Relaxed structures: CaHfTa2O8

A uniaxial stress strained CaHfTa2O8 along [001]. Positive strain is tensile. Indices refer to the conventional cell of the ordered crystal (P2). The atoms and the rest of the lattice relaxed, so that the only stress is the imposed one.

CaHfTa2O8 (P2), -0.8% uniaxial strain along [001], relaxed in PBE (GPAW):
{"group": "P2", "cell": {"a": 4.988, "b": 5.854, "c": 5.223, "beta": 92.24}, "sites": [["Ca", "1a", 0, 0.8031, 0], ["Hf", "1b", 0, 0.1773, 0.5], ["O", "2e", 0.2393, 0.1307, 0.836], ["O", "2e", 0.2397, 0.8923, 0.3731], ["O", "2e", 0.2656, 0.3883, 0.3093], ["O", "2e", 0.3115, 0.5939, 0.8046], ["Ta", "1c", 0.5, 0.3284, 0], ["Ta", "1d", 0.5, 0.6809, 0.5]]}

CaHfTa2O8 (P2), -1.6% uniaxial strain along [001], relaxed in PBE (GPAW):
{"group": "P2", "cell": {"a": 5.004, "b": 5.865, "c": 5.181, "beta": 92.09}, "sites": [["Ca", "1a", 0, 0.8015, 0], ["Hf", "1b", 0, 0.1782, 0.5], ["O", "2e", 0.2394, 0.1301, 0.8364], ["O", "2e", 0.2402, 0.8931, 0.3725], ["O", "2e", 0.2653, 0.3892, 0.3097], ["O", "2e", 0.3114, 0.593, 0.8052], ["Ta", "1c", 0.5, 0.3271, 0], ["Ta", "1d", 0.5, 0.6826, 0.5]]}

CaHfTa2O8 (P2), -2.4% uniaxial strain along [001], relaxed in PBE (GPAW):
{"group": "P2", "cell": {"a": 5.021, "b": 5.876, "c": 5.139, "beta": 91.93}, "sites": [["Ca", "1a", 0, 0.7999, 0], ["Hf", "1b", 0, 0.179, 0.5], ["O", "2e", 0.2394, 0.1295, 0.8369], ["O", "2e", 0.2408, 0.8938, 0.372], ["O", "2e", 0.2651, 0.3901, 0.3103], ["O", "2e", 0.3114, 0.592, 0.8059], ["Ta", "1c", 0.5, 0.3259, 0], ["Ta", "1d", 0.5, 0.6842, 0.5]]}

CaHfTa2O8 (P2), -2.4% uniaxial strain along [001], other dimensions held, relaxed in PBE (GPAW):
{"group": "P2", "cell": {"a": 4.971, "b": 5.845, "c": 5.139, "beta": 92.34}, "sites": [["Ca", "1a", 0, 0.7997, 0], ["Hf", "1b", 0, 0.1802, 0.5], ["O", "2e", 0.2397, 0.1263, 0.837], ["O", "2e", 0.2409, 0.8959, 0.3707], ["O", "2e", 0.264, 0.3921, 0.3082], ["O", "2e", 0.3079, 0.5909, 0.8034], ["Ta", "1c", 0.5, 0.3259, 0], ["Ta", "1d", 0.5, 0.6837, 0.5]]}
